Relaxed structures: Co11Pd3

The amount of Ni in Co11Pd3 was varied, by putting it in place of one Pd atom (site 3 of 3) in cells of 42 and 28 atoms. In each cell the atoms and the lattice relaxed.

Ni substituting for Pd (site 3 of 3) in Co11Pd3 (P3m1), 11.1% Ni, spin-polarized, relaxed in PBEsol:
{"group": "P31m", "cell": {"a": 4.401, "c": 28.395}, "sites": [["Co", "1a", 0, 0, 0.1064], ["Co", "1a", 0, 0, 0.391], ["Co", "1a", 0, 0, 0.5275], ["Co", "1a", 0, 0, 0.6816], ["Co", "1a", 0, 0, 0.9693], ["Co", "2b", "1/3", "2/3", 0.1069], ["Co", "2b", "1/3", "2/3", 0.3905], ["Co", "2b", "1/3", "2/3", 0.5275], ["Co", "2b", "1/3", "2/3", 0.6815], ["Co", "2b", "1/3", "2/3", 0.9692], ["Co", "3c", 0, 0.6662, 0.0381], ["Co", "3c", 0, 0.6662, 0.4604], ["Co", "3c", 0, 0.6667, 0.748], ["Co", "3c", 0, 0.6667, 0.9019], ["Co", "3c", 0, 0.672, 0.3234], ["Co", "3c", 0, 0.6722, 0.1743], ["Ni", "1a", 0, 0, 0.2489], ["Pd", "1a", 0, 0, 0.825], ["Pd", "2b", "1/3", "2/3", 0.2488], ["Pd", "2b", "1/3", "2/3", 0.825], ["Pd", "3c", 0, 0.6667, 0.6045]]}

Ni substituting for Pd (site 3 of 3) in Co11Pd3 (P3m1), 16.7% Ni, spin-polarized, relaxed in PBEsol:
28
Lattice="2.5365 0 0 -1.2682 2.1967 0 0 0 56.7211" pbc="T T T"
Co 0 1.464 0.96
Co 1.268 0.732 2.876
Pd 0 1.464 5.064
Co 1.268 0.732 7.256
Co 0 1.464 9.144
Pd 1.268 0.732 11.336
Co 0 1.464 13.524
Co 1.268 0.732 15.435
Co 0 1.464 17.415
Co 1.268 0.732 19.336
Ni 0 1.464 21.302
Co 1.268 0.732 23.269
Co 0 1.464 25.198
Co 1.268 0.732 27.147
Co 0 1.464 29.108
Co 1.268 0.732 31.024
Pd 0 1.464 33.211
Co 1.268 0.732 35.403
Co 0 1.464 37.291
Pd 1.268 0.732 39.484
Co 0 1.464 41.672
Co 1.268 0.732 43.581
Co 0 1.464 45.57
Co 1.268 0.732 47.478
Pd 0 1.464 49.665
Co 1.268 0.732 51.852
Co 0 1.464 53.768
Co 1.268 0.732 55.724
